Relaxed structures: ZrTe2S

In ZrTe2S, a fraction x of the S atoms was replaced by Se. Every composition used one cell of 8 atoms with 2 of these sites, and the atoms and the lattice relaxed.

ZrTe2S (P21/m), relaxed in SCAN+rVV10 (VASP) (doubtful: this method may have relaxed the cell to another structure than the given one):
{"group": "P2_1/m", "cell": {"a": 5.45, "b": 3.818, "c": 10.158, "beta": 101.91}, "sites": [["S", "2e", 0.0945, 0.75, 0.8115], ["Te", "2e", 0.2737, 0.25, 0.552], ["Te", "2e", 0.3804, 0.25, 0.1492], ["Zr", "2e", 0.1747, 0.75, 0.3167]]}

Zr2Te4SeS (Pm), relaxed in rVV10 (our DFT code) (doubtful: this method may have relaxed the cell to another structure than the given one):
{"group": "Pm", "cell": {"a": 5.678, "b": 3.879, "c": 10.164, "beta": 101.15}, "sites": [["S", "1a", 0.921, 0, 0.1848], ["Se", "1b", 0.0943, 0.5, 0.8212], ["Te", "1a", 0.2673, 0, 0.5526], ["Te", "1a", 0.3853, 0, 0.1481], ["Te", "1b", 0.6226, 0.5, 0.856], ["Te", "1b", 0.7223, 0.5, 0.4434], ["Zr", "1a", 0.8104, 0, 0.6787], ["Zr", "1b", 0.1769, 0.5, 0.3152]]}

Zr2Te4SeS (Pm), relaxed in r2SCAN+D3(BJ)-ATM (our DFT code):
{"group": "Pm", "cell": {"a": 5.639, "b": 3.89, "c": 10.123, "beta": 99.85}, "sites": [["S", "1a", 0.9453, 0, 0.1946], ["Se", "1b", 0.0779, 0.5, 0.8135], ["Te", "1a", 0.2687, 0, 0.5532], ["Te", "1a", 0.3561, 0, 0.1441], ["Te", "1b", 0.6272, 0.5, 0.8518], ["Te", "1b", 0.7283, 0.5, 0.4442], ["Zr", "1a", 0.8054, 0, 0.671], ["Zr", "1b", 0.191, 0.5, 0.3276]]}

Zr2Te4SeS (Pm), relaxed in SCAN+rVV10 (VASP) (doubtful: the cells may differ in a second way, such as a distortion that only some of them made, so their differences needn't come from the stated change):
{"group": "Pm", "cell": {"a": 5.574, "b": 3.868, "c": 10.136, "beta": 100.32}, "sites": [["S", "1a", 0.9358, 0, 0.1923], ["Se", "1b", 0.0905, 0.5, 0.8162], ["Te", "1a", 0.27, 0, 0.5521], ["Te", "1a", 0.3617, 0, 0.1448], ["Te", "1b", 0.6165, 0.5, 0.8495], ["Te", "1b", 0.7279, 0.5, 0.4455], ["Zr", "1a", 0.8105, 0, 0.6753], ["Zr", "1b", 0.1872, 0.5, 0.3243]]}

Zr2Te4SeS (Pm), relaxed in HSE06+D3(BJ) (our DFT code) (doubtful: the cells may differ in a second way, such as a distortion that only some of them made, so their differences needn't come from the stated change):
{"group": "Pm", "cell": {"a": 5.499, "b": 3.769, "c": 9.727, "beta": 100.13}, "sites": [["S", "1a", 0.9389, 0, 0.1809], ["Se", "1b", 0.0911, 0.5, 0.8291], ["Te", "1a", 0.2711, 0, 0.5565], ["Te", "1a", 0.3642, 0, 0.1353], ["Te", "1b", 0.6059, 0.5, 0.8559], ["Te", "1b", 0.7285, 0.5, 0.4412], ["Zr", "1a", 0.8095, 0, 0.6798], ["Zr", "1b", 0.1906, 0.5, 0.3213]]}

Zr2Te4SeS (Pm), relaxed in LDA (CP2K) (doubtful: this method may have relaxed the cell to another structure than the given one):
{"group": "Pm", "cell": {"a": 5.532, "b": 3.766, "c": 9.865, "beta": 101.22}, "sites": [["S", "1a", 0.9156, 0, 0.1839], ["Se", "1b", 0.097, 0.5, 0.8219], ["Te", "1a", 0.2672, 0, 0.5535], ["Te", "1a", 0.391, 0, 0.1474], ["Te", "1b", 0.6209, 0.5, 0.8579], ["Te", "1b", 0.7217, 0.5, 0.4422], ["Zr", "1a", 0.8107, 0, 0.6795], ["Zr", "1b", 0.1758, 0.5, 0.3137]]}

ZrTe2Se (P21/m), relaxed in rVV10 (our DFT code) (doubtful: this method may have relaxed the cell to another structure than the given one):
{"group": "P2_1/m", "cell": {"a": 5.755, "b": 3.903, "c": 10.191, "beta": 100.58}, "sites": [["Se", "2e", 0.0874, 0.75, 0.8206], ["Te", "2e", 0.2713, 0.25, 0.555], ["Te", "2e", 0.3825, 0.25, 0.1484], ["Zr", "2e", 0.1892, 0.75, 0.3217]]}

ZrTe2Se (P21/m), relaxed in r2SCAN+D3(BJ)-ATM (our DFT code):
{"group": "P2_1/m", "cell": {"a": 5.676, "b": 3.908, "c": 10.155, "beta": 99.78}, "sites": [["Se", "2e", 0.0754, 0.75, 0.8124], ["Te", "2e", 0.2696, 0.25, 0.5541], ["Te", "2e", 0.3673, 0.25, 0.148], ["Zr", "2e", 0.1946, 0.75, 0.3294]]}

ZrTe2Se (P21/m), relaxed in HSE06+D3(BJ) (our DFT code) (doubtful: this method may have relaxed the cell to another structure than the given one):
{"group": "P2_1/m", "cell": {"a": 5.514, "b": 3.768, "c": 9.73, "beta": 100.35}, "sites": [["Se", "2e", 0.0902, 0.75, 0.8306], ["Te", "2e", 0.2705, 0.25, 0.5567], ["Te", "2e", 0.3937, 0.25, 0.1437], ["Zr", "2e", 0.1902, 0.75, 0.3185]]}
